Computed properties of Li2La2Si2Ge (Cmc21)

This crystal was modelled from Li2La2Ge3 (Cmcm) by replacing 66.7% of the Ge by Si in an ordered pattern.

Method
We optimised the atoms and lattice with plane-wave PBEsol in VASP, keeping the symmetry. For comparison we relaxed it with the machine-learned potential PET-MAD-S 1.6 and LAK (VASP).

Computing times, on virtual CPUs of a shared Intel Xeon server
Method | k-points | One run
PBEsol (VASP) | 6×4×6 | 3.2 min on 6 CPUs
LAK (VASP) | 6×4×6 | 2.6 min on 8 CPUs
HSE06 (VASP) | 3×2×3 | 4.4 min on 8 CPUs
PET-MAD-S 1.6 | n/a | under 1 s on 1 CPU
One run is the wall time to compute the 14-atom cell from scratch, at fixed geometry with those k-points, plus any analysis of its bands, orbitals and charges, which differs between methods.

Structure
The crystal is orthorhombic (Cmc21). Its primitive cell in extended XYZ format, in Å:
14
Lattice="4.4772 0 0 0 0 6.8715 2.2386 -9.3527 0" pbc="T T T"
Li 2.239 -5.832 3.865
Li 4.477 -3.52 0.43
Li 4.477 -3.534 3.022
Li 2.239 -5.819 6.458
Ge 2.239 -8.239 0.487
Ge 4.477 -1.113 3.922
Si 4.477 -1.104 6.363
Si 2.239 -8.248 2.927
Si 2.239 -4.115 1.726
Si 4.477 -5.237 5.162
La 2.239 -0.969 1.7
La 4.477 -8.383 5.136
La 4.477 -6.358 1.733
La 2.239 -2.994 5.169

Properties
Property | Method and value
Formation energy (eV/atom) | PBEsol gives −0.671, PET-MAD-S 1.6 gives −0.710, LAK gives −0.653
Volume per atom (Å³) | PBEsol gives 20.55, PET-MAD-S 1.6 gives 21.38, LAK gives 21.84
Bulk modulus (GPa) | PET-MAD-S 1.6 gives 61

It has no band gap in PBEsol.

Stability
At 0 K, PET-MAD-S 1.6 finds no imaginary vibration in a supercell of 56 atoms. Its PBEsol energy of mixing from Li2La2Ge3 and Li2La2Si3 in the Cmcm structure is +16 meV/atom.